Computed properties of PbSnOCl2 (Pmmn)

This crystal was modelled from PbSnOF2 (Pmmn; itself made from Pb2OF2 by substitution) by replacing F by Cl.

The geometry is from PBEsol (VASP, 520 eV cutoff) under symmetry constraints. Single-point runs followed with the hybrid HSE06@PBE (GPAW).

Computing times, on virtual CPUs of a shared server
Method | k-points | One run
PBEsol (VASP) | 3×3×4 | not given
HSE06@PBE (GPAW) | 1×1×2 | 73 s on 8 CPUs
One run is the wall time to compute the 20-atom cell from scratch, at fixed geometry with those k-points, plus any analysis of its bands, orbitals and charges, which differs between methods.

An atom moved by 1.0 Å as the cell relaxed, so its bonds may not be those that it was built with. A machine-learned potential finds that this structure, once disturbed, distorts and gains at least 20 meV per atom. The HSE06@PBE k-mesh misses a band edge, which was reached by a step of 0.12 eV along the PBEsol bands. Spin-orbit coupling is left out of the properties listed below, though the crystal holds Pb.

The crystal is orthorhombic (Pmmn). Its primitive cell in fractional coordinates:
a, b, c = 8.958, 8.945, 5.591 Å; α, β, γ = 90°, 90°, 90°
O 0 0.5 0.5172
O 0 0.5 0.0019
O 0.5 0 0.4828
O 0.5 0 0.9981
Cl 0.6767 0.3171 0.2498
Cl 0.1767 0.1829 0.7502
Cl 0.8233 0.8171 0.7502
Cl 0.3233 0.6829 0.2498
Cl 0.1767 0.8171 0.7502
Cl 0.6767 0.6829 0.2498
Cl 0.3233 0.3171 0.2498
Cl 0.8233 0.1829 0.7502
Sn 0.1914 0.5 0.7618
Sn 0.8086 0.5 0.7618
Sn 0.3086 0 0.2382
Sn 0.6914 0 0.2382
Pb 0 0.2864 0.2631
Pb 0 0.7136 0.2631
Pb 0.5 0.2136 0.7369
Pb 0.5 0.7864 0.7369

At 0 K, the machine-learned potential SevenNet-0 finds it unstable, with imaginary vibration at the zone centre (down to 62i cm⁻¹).

Property | Method and value
Band gap (eV) | PBEsol gives 1.58, HSE06@PBE gives 2.57
Formation energy (eV/atom) | PBEsol gives −1.194
Volume per atom (Å³) | PBEsol gives 22.40
Harmonic-mean electron mass (m_e) | PBEsol gives 0.351

In PBEsol the gap is indirect; the valence edge is mainly Cl p and Sn s; the conduction edge is mainly Pb p and Sn p. The machine-learned potential SevenNet-0 disagrees on the volume per atom, giving 25.83 Å³.